Relaxed structures: Mg2V3O8

In Mg2V3O8, every V atom was replaced by Nb or Ta. Each began in the structure of Mg2V3O8, and the atoms and the lattice relaxed within its symmetry.

Mg2Nb3O8 (C2/m), unstable to distortion according to a learned potential, relaxed in PBEsol (VASP):
{"group": "C2/m", "cell": {"a": 10.819, "b": 5.988, "c": 5.033, "beta": 111.69}, "sites": [["Mg", "4i", 0.2303, 0.5, 0.1611], ["Nb", "2a", 0, 0, 0], ["Nb", "4h", 0, 0.2835, 0.5], ["O", "4i", 0.1071, 0, 0.4234], ["O", "4i", 0.1157, 0.5, 0.3955], ["O", "8j", 0.1209, 0.2258, 0.9102]]}

Mg2Ta3O8 (C2/m), unstable to distortion according to a learned potential, relaxed in PBEsol (VASP):
{"group": "C2/m", "cell": {"a": 10.852, "b": 5.989, "c": 5.042, "beta": 111.68}, "sites": [["Mg", "4i", 0.2293, 0.5, 0.16], ["O", "4i", 0.1071, 0, 0.4247], ["O", "4i", 0.1162, 0.5, 0.395], ["O", "8j", 0.121, 0.2256, 0.911], ["Ta", "2a", 0, 0, 0], ["Ta", "4h", 0, 0.2823, 0.5]]}

Mg2Ta3O8 (C2/m), held on the lattice of Mg2V3O8, relaxed in r2SCAN (VASP):
{"group": "C2/m", "cell": {"a": 10.555, "b": 5.724, "c": 4.784, "beta": 112.33}, "sites": [["Mg", "4i", 0.2325, 0.5, 0.1578], ["O", "4i", 0.1155, 0, 0.4351], ["O", "4i", 0.1231, 0.5, 0.4013], ["O", "8j", 0.125, 0.2305, 0.9263], ["Ta", "2a", 0, 0, 0], ["Ta", "4h", 0, 0.283, 0.5]]}

Mg2Ta3O8 (C2/m), held on the lattice of Mg2V3O8, relaxed in PBEsol (VASP):
{"group": "C2/m", "cell": {"a": 10.521, "b": 5.685, "c": 4.764, "beta": 111.91}, "sites": [["Mg", "4i", 0.2326, 0.5, 0.1557], ["O", "4i", 0.1188, 0, 0.4353], ["O", "4i", 0.1207, 0.5, 0.3979], ["O", "8j", 0.1256, 0.2317, 0.9262], ["Ta", "2a", 0, 0, 0], ["Ta", "4h", 0, 0.2785, 0.5]]}
